Computed properties of OsPt2 (Immm)

OsPt2 was derived from RuPt2 (Immm; itself made from Pt by substitution) by replacing Ru by Os.

Method
We optimised the atoms and lattice with plane-wave PBE in VASP, keeping the symmetry. For comparison we relaxed it with the machine-learned potential PET-OMat-S.

Computing times, on virtual CPUs of a shared server
Method | k-points | Work | Runs | Total CPU time
PBE (VASP) | 14×14×14 | 4 cells of 3 atoms, relaxed, some with phonons and elastic constants | 44 | 3.3 h
r2SCAN (VASP) | 14×14×14 | 4 cells of 3 atoms, fixed geometry | 14 | 28 min
PET-OMat-S | n/a | 4 cells of 3 atoms, relaxed, some with phonons and elastic constants | 42 | under 20 s
This crystal was computed as one of a series. A total includes any relaxation, mostly from another method's geometry, and further runs for band edges, spin states, other properties or references, whose cells and meshes can differ.

The Fermi velocity is from interpolated bands, which at times puts it 10 to 20% too low. The density of states is a broadened average over interpolated bands, and can be 20% or more from the value at the Fermi level itself.

Structure
The crystal is orthorhombic (Immm). Its primitive cell in POSCAR format:
OsPt2
1.0
2.7841 0 0
0 3.9205 0
-1.392 -1.9602 4.1445
Os Pt
1 2
Direct
0 0 0
0.6634 0.6634 0.3268
0.3366 0.3366 0.6732

Stability
At 0 K, PBE finds no imaginary vibration at the zone centre. In PBE it is unstable against its elements.

Properties
Property | PBE | PET-OMat-S
Formation energy (eV/atom) | 0.145 | 0.127
Volume per atom (Å³) | 15.08 | 15.10
Bulk modulus (GPa) | 300 | 283
Density of states at E_F (states/eV per atom) | 1.37 | n/a
Shear modulus (GPa) | 130 | 120
Debye temperature from elasticity (K) | 333 | 320
Highest phonon at Γ (cm⁻¹) | 167 | 168
Mean Fermi velocity (10⁵ m/s) | 3.4 | n/a

It has no band gap in PBE, and the states at the Fermi level are mainly Os d and Pt d.